Relaxed structures: YCo2Ge2

In YCo2Ge2, one Co atom in 10 was replaced by Fe, Ni or Pd. All runs used one cell of 25 atoms, in which the atoms and the lattice relaxed.

Fe substituting for Co in YCo2Ge2 (I4/mmm), 1 in 10, relaxed in PBEsol (VASP):
{"group": "I-4", "cell": {"a": 8.744, "c": 9.988}, "sites": [["Co", "2d", 0, 0.5, 0.75], ["Co", "8g", 0.1001, 0.7996, 0.7497], ["Co", "8g", 0.1007, 0.8012, 0.2501], ["Fe", "2c", 0, 0.5, 0.25], ["Ge", "4e", 0, 0, 0.372], ["Ge", "8g", 0.0995, 0.3005, 0.1286], ["Ge", "8g", 0.0996, 0.3, 0.8722], ["Y", "2a", 0, 0, 0], ["Y", "8g", 0.0999, 0.3002, 0.4996]]}

Ni substituting for Co in YCo2Ge2 (I4/mmm), 1 in 10, spin-polarized, relaxed in PBEsol (VASP):
{"group": "I-4", "cell": {"a": 8.747, "c": 9.994}, "sites": [["Co", "2d", 0, 0.5, 0.75], ["Co", "8g", 0.0994, 0.8001, 0.25], ["Co", "8g", 0.1007, 0.7999, 0.7498], ["Ge", "4e", 0, 0, 0.3721], ["Ge", "8g", 0.0997, 0.2996, 0.8719], ["Ge", "8g", 0.101, 0.2987, 0.1269], ["Ni", "2c", 0, 0.5, 0.25], ["Y", "2a", 0, 0, 0], ["Y", "8g", 0.1001, 0.2995, 0.5008]]}

Pd substituting for Co in YCo2Ge2 (I4/mmm), 1 in 10, relaxed in PBEsol (VASP):
{"group": "I-4", "cell": {"a": 8.778, "c": 10.056}, "sites": [["Co", "2d", 0, 0.5, 0.75], ["Co", "8g", 0.0982, 0.7997, 0.748], ["Co", "8g", 0.0991, 0.7991, 0.2514], ["Ge", "4e", 0, 0, 0.3725], ["Ge", "8g", 0.1006, 0.299, 0.8705], ["Ge", "8g", 0.1049, 0.2891, 0.1227], ["Pd", "2c", 0, 0.5, 0.25], ["Y", "2a", 0, 0, 0], ["Y", "8g", 0.0983, 0.2999, 0.5013]]}
